Computed properties of Rb3Sc2AlSb3H3 (R3)

This crystal was derived from RbGaSbH (P3m1) by replacing Ga by Sc, then replacing 33.3% of the Sc by Al in an ordered pattern.

How was it computed?
The geometry is from HSE06 (our DFT code, 420 eV cutoff) under symmetry constraints. Values from r2SCAN (our DFT code) and the machine-learned potential PET-OMat-S follow a separate relaxation.

Computing times, on virtual CPUs of a shared AMD EPYC server
Method | k-points | One run
HSE06 (our DFT code) | 4×4×4 | 72 s on 4 CPUs
r2SCAN (our DFT code) | 4×4×4 | 63 s on 1 CPU
r2SCAN+D3(BJ)-ATM (our DFT code) | 4×4×4 | 57 s on 1 CPU
r2SCAN0 (VASP) | 2×2×2 | not given
PET-OMat-S | n/a | under 1 s on 1 CPU
One run is the wall time to compute the 12-atom cell from scratch, at fixed geometry with those k-points, plus any analysis of its bands, orbitals and charges, which differs between methods. Semilocal runs correct the energies, forces and stresses of r2SCAN0 (VASP) for a coarse k-mesh, and a single run's time leaves them out.

Spin-orbit coupling is left out of the properties listed below, though the crystal holds Sb.

Where are the atoms?
The crystal is trigonal, R3 (No. 146, hexagonal axes), with a = 8.065 Å, c = 19.283 Å. Its sites are H 3a (0, 0, 0.2744), 3a (0, 0, 0.6184), 3a (0, 0, 0.9500); Al 3a (0, 0, 0.1888); Sc 3a (0, 0, 0.5204), 3a (0, 0, 0.8521); Rb 9b (0.0037, 0.3352, 0.0042); Sb 9b (0.3191, 0.3199, 0.1493).

What is known of its stability?
At 0 K, HSE06 finds no imaginary vibration at the zone centre. Its HSE06 energy of mixing from RbScSbH and RbAlSbH in the P3m1 structure is +17 meV/atom.

What does the calculation predict?
Band gap (eV): HSE06 gives 2.27, r2SCAN gives 1.84
Formation energy (eV/atom): HSE06 gives −0.512, r2SCAN gives −0.557, PET-OMat-S gives −0.409
Volume per atom (Å³): HSE06 gives 30.17, r2SCAN gives 29.90, PET-OMat-S gives 30.79
Bulk modulus (GPa): PET-OMat-S gives 21

GAM in the program VASP disagrees on the formation energy, giving −0.134 eV/atom. r2SCAN0 typically makes a semiconductor's gap 0.7 eV too wide. The hybrid r2SCAN0 in the program VASP disagrees on the band gap, giving 3.13 eV.